Relaxed structures: GaAl7Sb8

One point defect at a time was put into GaAl7Sb8: Ga-on-Sb antisite (site 3 of 8); Sb vacancy (site 4 of 8); O interstitial. The perfect cell has 32 atoms. Its lattice was held, and the atoms relaxed.

GaAl7Sb8 (Cm), relaxed in r2SCAN:
{"group": "Cm", "cell": {"a": 14.473, "b": 4.368, "c": 15.112, "beta": 100.06}, "sites": [["Al", "2a", 0, 0.5, 0.2501], ["Al", "2a", 0, 0.5, 0.7496], ["Al", "2a", 0.0006, 0, 0.5004], ["Al", "2a", 0.2497, 0, 0.8744], ["Al", "2a", 0.25, 0.5, 0.125], ["Al", "2a", 0.2501, 0, 0.3757], ["Al", "2a", 0.4998, 0.5, 0.9999], ["Ga", "2a", 0.2502, 0.5, 0.625], ["Sb", "2a", 0.0621, 0, 0.8435], ["Sb", "2a", 0.0624, 0.5, 0.0937], ["Sb", "2a", 0.0625, 0, 0.3438], ["Sb", "2a", 0.0635, 0.5, 0.5938], ["Sb", "2a", 0.3123, 0, 0.7179], ["Sb", "2a", 0.3123, 0.5, 0.9684], ["Sb", "2a", 0.3125, 0, 0.219], ["Sb", "2a", 0.3128, 0.5, 0.4695]]}

GaAl7Sb8 (started in Cm), relaxed in PBEsol (doubtful: it relaxed to a cell whose proportions differ from the given one's by over 8%):
32
Lattice="-7.2119 2.1774 0.0032 0 8.7094 0 -4.5828 -2.1774 -14.8239" pbc="T T T"
Sb -11.142 2.177 -13.432
Sb -11.142 6.532 -13.432
Al -8.518 2.178 -12.968
Al -8.518 6.532 -12.968
Sb -7.864 0 -11.575
Sb -7.864 4.355 -11.575
Al -5.24 0 -11.116
Al -5.24 4.355 -11.116
Sb -4.586 2.177 -9.726
Sb -4.586 6.532 -9.726
Al -9.176 4.355 -9.25
Al -9.176 8.709 -9.25
Sb -8.519 2.177 -7.859
Sb -8.519 6.532 -7.859
Al -5.891 2.178 -7.403
Al -5.891 6.532 -7.403
Sb -5.227 4.355 -6.02
Sb -5.227 8.709 -6.02
Ga -2.618 0 -5.558
Ga -2.618 4.355 -5.558
Sb -1.968 2.177 -4.183
Sb -1.968 6.532 -4.183
Al -6.554 4.355 -3.71
Al -6.554 8.71 -3.71
Sb -5.906 2.177 -2.318
Sb -5.906 6.532 -2.318
Al -3.28 2.177 -1.861
Al -3.28 6.532 -1.861
Sb -2.625 4.354 -0.468
Sb -2.625 8.709 -0.468
Al -0.003 0 -0.001
Al -0.003 4.355 -0.001

GaAl7Sb8 (Cm), relaxed in r2SCAN+D3(BJ):
{"group": "Cm", "cell": {"a": 14.402, "b": 4.347, "c": 15.038, "beta": 100.06}, "sites": [["Al", "2a", 0, 0.5, 0.7496], ["Al", "2a", 0, 0.5, 0.2501], ["Al", "2a", 0.0006, 0, 0.5004], ["Al", "2a", 0.2497, 0, 0.8744], ["Al", "2a", 0.25, 0.5, 0.125], ["Al", "2a", 0.2501, 0, 0.3758], ["Al", "2a", 0.4998, 0.5, 0.9999], ["Ga", "2a", 0.2502, 0.5, 0.625], ["Sb", "2a", 0.0621, 0, 0.8435], ["Sb", "2a", 0.0624, 0.5, 0.0937], ["Sb", "2a", 0.0625, 0, 0.3438], ["Sb", "2a", 0.0635, 0.5, 0.5938], ["Sb", "2a", 0.3123, 0, 0.7179], ["Sb", "2a", 0.3123, 0.5, 0.9684], ["Sb", "2a", 0.3125, 0, 0.219], ["Sb", "2a", 0.3128, 0.5, 0.4696]]}

A neutral Ga-on-Sb antisite (site 3 of 8) in GaAl7Sb8 (Cm), 32-atom cell, relaxed in r2SCAN:
32
Lattice="-7.2365 2.1839 0.0022 0 8.7357 0 -4.6005 -2.1839 -14.8777" pbc="T T T"
Sb -11.176 2.181 -13.488
Sb -11.179 6.554 -13.483
Al -8.545 2.18 -13.014
Al -8.547 6.554 -13.015
Sb -7.889 0 -11.608
Sb -7.892 4.368 -11.612
Al -5.255 -0.003 -11.152
Al -5.26 4.367 -11.146
Sb -4.608 2.18 -9.743
Sb -4.607 6.554 -9.741
Al -9.202 4.349 -9.267
Al -9.213 8.739 -9.265
Sb -8.537 6.546 -7.881
Sb -8.553 2.175 -7.841
Al -5.879 2.06 -7.37
Al -5.9 6.66 -7.38
Sb -5.25 4.366 -6.059
Ga -5.254 8.725 -6.022
Ga -2.794 0.013 -5.593
Ga -2.632 4.383 -5.568
Sb -1.979 2.178 -4.214
Sb -1.96 6.589 -4.228
Al -6.5 8.735 -3.833
Al -6.573 4.368 -3.732
Sb -5.929 2.171 -2.347
Sb -5.925 6.569 -2.347
Al -3.293 2.191 -1.883
Al -3.279 6.548 -1.888
Sb -2.628 4.37 -0.473
Sb -2.636 8.737 -0.48
Al -7.231 6.552 -0.005
Al -0.004 8.733 -0.012

A neutral Ga-on-Sb antisite (site 3 of 8) in GaAl7Sb8 (Cm), 32-atom cell, relaxed in PBEsol (doubtful: it relaxed to a cell whose proportions differ from the given one's by over 8%):
32
Lattice="-7.2119 2.1774 0.0032 0 8.7094 0 -4.5828 -2.1774 -14.8239" pbc="T T T"
Sb -11.136 2.174 -13.437
Sb -11.14 6.534 -13.435
Al -8.514 2.172 -12.965
Al -8.516 6.535 -12.968
Sb -7.86 -0.001 -11.562
Sb -7.864 4.355 -11.568
Al -5.233 -0.004 -11.108
Al -5.24 4.354 -11.107
Sb -4.593 2.176 -9.704
Sb -4.591 6.531 -9.701
Al -9.171 4.333 -9.231
Al -9.179 8.713 -9.225
Sb -8.519 2.169 -7.804
Sb -8.506 6.524 -7.848
Al -5.856 2.047 -7.338
Al -5.878 6.647 -7.347
Sb -5.231 4.353 -6.044
Ga -5.232 8.698 -6
Ga -2.788 0.013 -5.573
Ga -2.624 4.372 -5.546
Sb -1.971 2.17 -4.205
Sb -1.95 6.573 -4.216
Al -6.477 8.708 -3.825
Al -6.548 4.357 -3.721
Sb -5.911 2.163 -2.341
Sb -5.908 6.552 -2.339
Al -3.282 2.185 -1.881
Al -3.269 6.527 -1.885
Sb -2.62 4.357 -0.473
Sb -2.629 8.711 -0.481
Al -0.005 -0.002 -0.014
Al -7.206 6.53 -0.003

A neutral Ga-on-Sb antisite (site 3 of 8) in GaAl7Sb8 (Cm), 32-atom cell, relaxed in r2SCAN+D3(BJ):
32
Lattice="-7.2012 2.1733 0.0022 0 8.6931 0 -4.5779 -2.1733 -14.8048" pbc="T T T"
Sb -11.122 2.171 -13.423
Sb -11.125 6.521 -13.416
Al -8.503 2.17 -12.95
Al -8.505 6.522 -12.951
Sb -7.851 0 -11.55
Sb -7.853 4.346 -11.554
Al -5.228 -0.003 -11.097
Al -5.234 4.345 -11.09
Sb -4.585 2.169 -9.693
Sb -4.584 6.522 -9.692
Al -9.156 4.327 -9.22
Al -9.167 8.696 -9.218
Sb -8.509 2.164 -7.8
Sb -8.493 6.514 -7.841
Al -5.849 2.047 -7.331
Al -5.869 6.631 -7.341
Sb -5.224 4.345 -6.031
Ga -5.227 8.682 -5.992
Ga -2.782 0.012 -5.567
Ga -2.619 4.362 -5.541
Sb -1.97 2.167 -4.195
Sb -1.95 6.558 -4.208
Al -6.469 8.693 -3.818
Al -6.541 4.347 -3.715
Sb -5.901 2.16 -2.337
Sb -5.899 6.539 -2.337
Al -3.278 2.18 -1.875
Al -3.265 6.516 -1.881
Sb -2.616 4.349 -0.472
Sb -2.624 8.695 -0.478
Al -7.196 6.52 -0.005
Al -0.005 8.69 -0.012

A neutral Sb vacancy (site 4 of 8) in GaAl7Sb8 (Cm), 32-atom cell, relaxed in r2SCAN:
31
Lattice="-7.2365 2.1839 0.0022 0 8.7357 0 -4.6005 -2.1839 -14.8777" pbc="T T T"
Al -11.807 0.081 -14.845
Sb -11.117 2.259 -13.482
Sb -11.178 6.582 -13.477
Al -8.453 2.272 -13.164
Al -8.536 6.538 -13.056
Sb -7.866 0.046 -11.714
Sb -7.898 4.36 -11.584
Al -5.243 0.024 -11.173
Al -5.258 4.365 -11.131
Sb -4.607 6.572 -9.752
Sb -4.656 2.17 -9.694
Al -9.202 8.78 -9.332
Al -9.252 4.235 -9.221
Sb -8.523 6.524 -7.987
Sb -8.721 2.077 -7.643
Al -6.032 2.11 -7.375
Al -5.9 6.591 -7.392
Sb -5.322 4.35 -6.032
Ga -2.743 3.922 -5.846
Sb -5.507 8.723 -5.82
Ga -2.832 -0.326 -5.085
Sb -1.937 2.117 -4.14
Al -6.523 4.432 -3.628
Al -7.004 8.714 -3.505
Al -2.742 6.815 -2.455
Sb -5.67 6.637 -2.374
Sb -5.935 2.187 -2.31
Al -3.281 2.289 -1.835
Sb -2.527 4.589 -0.69
Sb -2.579 8.778 -0.54
Al -7.122 6.591 -0.085

A neutral Sb vacancy (site 4 of 8) in GaAl7Sb8 (Cm), 32-atom cell, relaxed in PBEsol (doubtful: it relaxed to a cell whose proportions differ from the given one's by over 8%):
31
Lattice="-7.2119 2.1774 0.0032 0 8.7094 0 -4.5828 -2.1774 -14.8239" pbc="T T T"
Al -11.765 0.084 -14.795
Sb -11.074 2.262 -13.441
Sb -11.147 6.562 -13.431
Al -8.413 2.274 -13.14
Al -8.511 6.508 -13.011
Sb -7.835 0.05 -11.691
Sb -7.875 4.34 -11.529
Al -5.22 0.025 -11.137
Al -5.238 4.35 -11.086
Sb -4.582 6.555 -9.717
Sb -4.643 2.16 -9.647
Al -9.154 8.764 -9.304
Al -9.22 4.206 -9.163
Sb -8.481 6.507 -7.966
Sb -8.703 2.057 -7.568
Al -5.866 6.579 -7.359
Al -6.009 2.101 -7.33
Sb -5.302 4.341 -5.999
Ga -2.722 3.923 -5.821
Sb -5.495 8.695 -5.766
Ga -2.836 -0.344 -5.027
Sb -1.923 2.099 -4.126
Al -6.494 4.423 -3.594
Al -7.046 8.666 -3.485
Al -2.702 6.816 -2.507
Sb -5.62 6.634 -2.37
Sb -5.923 2.157 -2.314
Al -3.276 2.282 -1.83
Sb -2.524 4.605 -0.725
Sb -2.575 8.741 -0.549
Al -7.099 6.576 -0.106

A neutral Sb vacancy (site 4 of 8) in GaAl7Sb8 (Cm), 32-atom cell, relaxed in r2SCAN+D3(BJ):
31
Lattice="-7.2012 2.1733 0.0022 0 8.6931 0 -4.5779 -2.1733 -14.8048" pbc="T T T"
Al -11.752 0.079 -14.772
Sb -11.063 2.25 -13.419
Sb -11.127 6.548 -13.41
Al -8.409 2.266 -13.11
Al -8.496 6.5 -12.993
Sb -7.827 0.048 -11.666
Sb -7.862 4.336 -11.519
Al -5.216 0.025 -11.121
Al -5.232 4.342 -11.073
Sb -4.58 6.542 -9.706
Sb -4.635 2.159 -9.64
Al -9.15 8.741 -9.29
Al -9.208 4.21 -9.162
Sb -8.476 6.497 -7.946
Sb -8.68 2.061 -7.586
Al -5.864 6.563 -7.356
Al -5.998 2.104 -7.329
Sb -5.289 4.336 -5.995
Ga -2.718 3.923 -5.805
Sb -5.478 8.681 -5.783
Ga -2.82 -0.334 -5.048
Sb -1.927 2.103 -4.119
Al -6.491 4.407 -3.604
Al -6.996 8.66 -3.493
Al -2.721 6.788 -2.478
Sb -5.636 6.607 -2.366
Sb -5.913 2.163 -2.302
Al -3.27 2.274 -1.826
Sb -2.518 4.576 -0.703
Sb -2.571 8.726 -0.543
Al -7.089 6.56 -0.092

A neutral O interstitial in GaAl7Sb8 (Cm), 32-atom cell, relaxed in r2SCAN:
33
Lattice="-7.2365 2.1839 0.0022 0 8.7357 0 -4.6005 -2.1839 -14.8777" pbc="T T T"
Sb -11.205 6.545 -13.63
Sb -11.144 2.193 -13.503
Al -8.506 2.298 -13.064
Al -8.797 6.497 -12.448
Sb -7.814 0.126 -11.719
Sb -7.541 4.295 -11.611
Al -5.229 0.014 -11.2
Al -4.54 4.325 -11.043
O -9.807 6.542 -10.693
Sb -4.645 2.066 -9.654
Al -9.305 4.953 -9.728
Sb -4.722 6.618 -9.722
Al -9.377 8.155 -9.688
Sb -8.661 2.151 -8.103
Sb -8.513 6.553 -7.694
Al -6.076 2.161 -7.401
Al -5.888 6.581 -7.341
Sb -5.274 4.339 -6.04
Sb -5.233 8.772 -5.989
Ga -2.564 0.01 -5.717
Ga -2.684 4.351 -5.456
Sb -1.996 2.13 -4.158
Sb -2.005 6.597 -4.183
Al -6.595 4.368 -3.721
Al -6.607 8.736 -3.704
Sb -5.954 2.189 -2.322
Sb -5.916 6.547 -2.339
Al -3.324 2.098 -1.806
Al -3.283 6.639 -1.823
Sb -2.654 4.367 -0.546
Sb -2.75 8.739 -0.257
Al -0.089 0.035 -0.024
Al -0.037 4.333 -0.048

A neutral O interstitial in GaAl7Sb8 (Cm), 32-atom cell, relaxed in PBEsol:
33
Lattice="-7.2119 2.1774 0.0032 0 8.7094 0 -4.5828 -2.1774 -14.8239" pbc="T T T"
Sb -11.152 6.523 -13.585
Sb -11.094 2.187 -13.456
Al -8.461 2.32 -13.027
Al -8.752 6.465 -12.375
Sb -7.79 0.139 -11.686
Sb -7.45 4.281 -11.555
Al -5.21 0.011 -11.166
Al -4.491 4.294 -10.993
O -9.745 6.509 -10.638
Al -9.236 4.895 -9.661
Sb -4.713 6.59 -9.687
Sb -4.617 2.041 -9.601
Al -9.329 8.154 -9.626
Sb -8.669 2.156 -8.149
Sb -8.489 6.529 -7.647
Al -6.1 2.154 -7.388
Al -5.869 6.569 -7.303
Sb -5.265 4.317 -6.027
Sb -5.22 8.764 -5.969
Ga -2.554 0.024 -5.741
Ga -2.688 4.334 -5.418
Sb -2.014 6.597 -4.188
Sb -1.999 2.112 -4.143
Al -6.579 4.356 -3.71
Al -6.601 8.71 -3.694
Sb -5.941 2.181 -2.313
Sb -5.894 6.531 -2.335
Al -3.319 2.072 -1.792
Al -3.268 6.642 -1.821
Sb -2.649 4.358 -0.567
Sb -2.764 8.711 -0.205
Al -0.042 4.316 -0.053
Al -0.099 0.037 -0.022

A neutral O interstitial in GaAl7Sb8 (Cm), 32-atom cell, relaxed in r2SCAN+D3(BJ):
33
Lattice="-7.2012 2.1733 0.0022 0 8.6931 0 -4.5779 -2.1733 -14.8048" pbc="T T T"
Sb -11.143 6.511 -13.566
Sb -11.083 2.184 -13.436
Al -8.456 2.296 -13.004
Al -8.744 6.463 -12.381
Sb -7.774 0.132 -11.664
Sb -7.478 4.273 -11.549
Al -5.201 0.011 -11.147
Al -4.507 4.297 -10.986
O -9.747 6.506 -10.636
Al -9.243 4.915 -9.667
Sb -4.703 6.583 -9.674
Sb -4.615 2.047 -9.6
Al -9.324 8.128 -9.63
Sb -8.634 2.141 -8.092
Sb -8.474 6.522 -7.647
Al -6.061 2.151 -7.374
Al -5.861 6.551 -7.302
Sb -5.254 4.314 -6.015
Sb -5.214 8.736 -5.961
Ga -2.556 0.015 -5.705
Ga -2.679 4.328 -5.422
Sb -2.004 6.572 -4.17
Sb -1.992 2.114 -4.137
Al -6.567 4.346 -3.704
Al -6.583 8.694 -3.687
Sb -5.93 2.178 -2.309
Sb -5.889 6.516 -2.331
Al -3.313 2.082 -1.794
Al -3.269 6.614 -1.816
Sb -2.642 4.348 -0.552
Sb -2.744 8.696 -0.239
Al -0.038 4.31 -0.05
Al -0.09 0.036 -0.019
